Crystal record: ZrHfMoSi6 (P2)

ZrHfMoSi6 was built from ZrTiMoSi6 (P2; itself made from Ti2MoSi6 by substitution) by replacing Ti by Hf.

How was it computed?
Structure relaxed by PBEsol in the program VASP. Relaxed separately: the machine-learned potential MACE-MPA-0.

Computing times, on virtual CPUs of a shared server
Method | k-points | One run
PBEsol (VASP) | 8×5×8 | not given
TPSS (Quantum ESPRESSO) | 8×5×8 | 6.3 min on 8 CPUs
MACE-MPA-0 | n/a | under 1 s on 1 CPU
One run is the wall time to compute the 9-atom cell from scratch, at fixed geometry with those k-points, plus any analysis of its bands, orbitals and charges, which differs between methods.

The density of states is a broadened average over interpolated bands, and can be 20% or more from the value at the Fermi level itself.

Where are the atoms?
data_ZrHfMoSi6
_symmetry_space_group_name_H-M 'P2'
_symmetry_Int_Tables_number 3
_cell_length_a 4.81
_cell_length_b 6.664
_cell_length_c 4.85
_cell_angle_alpha 90
_cell_angle_beta 119.62
_cell_angle_gamma 90
loop_
_atom_site_label
_atom_site_fract_x
_atom_site_fract_y
_atom_site_fract_z
Si1 0.1638 0.0005 0.3279
Si2 0.3146 0.3246 0.1543
Si3 0.8393 0.6748 0.1545
Hf1 0 0.3356 0.5
Zr1 0.5 0.664 0.5
Mo1 0.5 0.0006 0

What is known of its stability?
At 0 K, MACE-MPA-0 finds no imaginary vibration in a supercell of 72 atoms.

What does the calculation predict?
Method | Formation energy (eV/atom) | Volume per atom (Å³) | Bulk modulus (GPa) | Density of states at E_F (states/eV per atom)
PBEsol | −0.595 | 15.01 | n/a | 0.25
MACE-MPA-0 | −0.437 | 15.32 | 185 | n/a

It has no band gap in PBEsol.